Relaxed structures: AuCoF6

Sheets with different numbers of (010) layers were taken from layered AuCoF6, stacked as in the bulk. Indices refer to the conventional cell of the ordered crystal (P-1). Each sheet stands free in vacuum, and its atoms and in-plane lattice relaxed.

AuCoF6 (P-1), spin-polarized, relaxed in rVV10:
{"group": "P-1", "cell": {"a": 4.948, "b": 5.021, "c": 5.445, "alpha": 64.75, "beta": 89.37, "gamma": 65.8}, "sites": [["Au", "1f", 0.5, 0, 0.5], ["Co", "1a", 0, 0, 0], ["F", "2i", 0.0171, 0.6049, 0.2048], ["F", "2i", 0.2555, 0.8215, 0.7526], ["F", "2i", 0.3949, 0.8481, 0.2489]]}

A sheet of AuCoF6 (P-1), 1 layer, spin-polarized, relaxed in r2SCAN+rVV10:
8
Lattice="4.572 0.2377 0 0.2091 5.4861 0 0 0 16.209" pbc="T T F"
F 3.574 0.407 6.687
F 1.508 4.269 7.109
F 0.977 1.69 7.485
Co 0 0 8.105
Au 2.391 2.862 8.105
F 3.804 4.034 8.724
F 3.274 1.454 9.1
F 1.207 5.317 9.522

A sheet of AuCoF6 (P-1), 1 layer, spin-polarized, relaxed in rVV10:
8
Lattice="4.7167 0.1891 0 0.1522 5.5852 0 0 0 16.209" pbc="T T F"
F 3.76 0.278 6.627
F 1.544 4.375 7.153
F 0.98 1.719 7.439
Co 0 0 8.105
Au 2.434 2.887 8.105
F 3.889 4.056 8.77
F 3.325 1.399 9.056
F 1.109 5.496 9.582

A sheet of AuCoF6 (P-1), 2 layers, spin-polarized, relaxed in r2SCAN+rVV10:
16
Lattice="4.8476 0.0024 0 -0.0561 5.3374 0 0 0 20.2689" pbc="T T F"
F 3.995 5.088 6.553
F 0.817 1.696 7.406
F 1.511 4.304 7.509
Au 2.337 2.665 8.133
Co 4.731 5.33 8.107
F 3.168 1.026 8.751
F 3.865 3.635 8.841
F 0.653 0.267 9.693
F 1.305 2.992 10.576
F 2.885 4.963 11.428
F 3.638 2.235 11.518
Au 4.469 0.596 12.136
Co 2.019 3.269 12.162
F 0.391 4.292 12.76
F 1.141 1.563 12.862
F 2.755 3.511 13.716

A sheet of AuCoF6 (P-1), 2 layers, spin-polarized, relaxed in rVV10:
16
Lattice="4.937 0.0081 0 -0.051 5.4498 0 0 0 20.2689" pbc="T T F"
F 4.118 5.215 6.495
F 0.849 1.741 7.368
F 1.571 4.413 7.467
Au 2.407 2.731 8.103
Co 4.85 5.455 8.076
F 3.25 1.048 8.727
F 3.975 3.723 8.815
F 0.68 0.268 9.684
F 1.318 3.061 10.585
F 3.685 2.29 11.542
F 2.91 5.065 11.454
Au 4.528 0.607 12.166
Co 2.035 3.333 12.193
F 0.376 4.367 12.802
F 1.149 1.588 12.901
F 2.767 3.573 13.774

A sheet of AuCoF6 (P-1), 3 layers, spin-polarized, relaxed in r2SCAN+rVV10:
24
Lattice="4.8488 0.0003 0 -0.0584 5.3381 0 0 0 24.3288" pbc="T T F"
F 3.971 5.089 6.57
F 0.797 1.699 7.418
F 1.486 4.306 7.523
Au 2.315 2.67 8.147
Co 4.708 5.334 8.123
F 3.149 1.034 8.768
F 3.838 3.642 8.86
F 0.636 0.269 9.706
F 1.246 2.984 10.582
F 2.827 4.95 11.452
F 3.581 2.238 11.554
Au 4.411 0.59 12.164
Co 1.958 3.259 12.164
F 0.334 4.28 12.775
F 1.089 1.567 12.876
F 2.669 3.533 13.746
F 3.338 0.91 14.623
F 0.077 2.875 15.469
F 0.824 0.145 15.561
Co 4.056 1.183 16.206
Au 1.6 3.848 16.182
F 2.429 2.211 16.806
F 3.118 4.818 16.911
F 4.793 1.428 17.758

A sheet of AuCoF6 (P-1), 3 layers, spin-polarized, relaxed in rVV10:
24
Lattice="4.9383 0.0047 0 -0.0546 5.4477 0 0 0 24.3288" pbc="T T F"
F 4.098 5.2 6.489
F 0.834 1.732 7.355
F 1.551 4.403 7.459
Au 2.39 2.722 8.093
Co 4.831 5.444 8.069
F 3.236 1.041 8.72
F 3.954 3.714 8.812
F 0.667 0.265 9.676
F 1.28 3.052 10.559
F 2.872 5.059 11.446
F 3.652 2.298 11.546
Au 4.493 0.606 12.164
Co 1.997 3.327 12.164
F 0.341 4.357 12.783
F 1.122 1.596 12.883
F 2.713 3.603 13.769
F 3.381 0.942 14.653
F 0.04 2.94 15.517
F 0.813 0.166 15.609
Au 1.603 3.932 16.235
Co 4.101 1.215 16.259
F 2.443 2.252 16.869
F 3.16 4.922 16.973
F 4.834 1.459 17.84
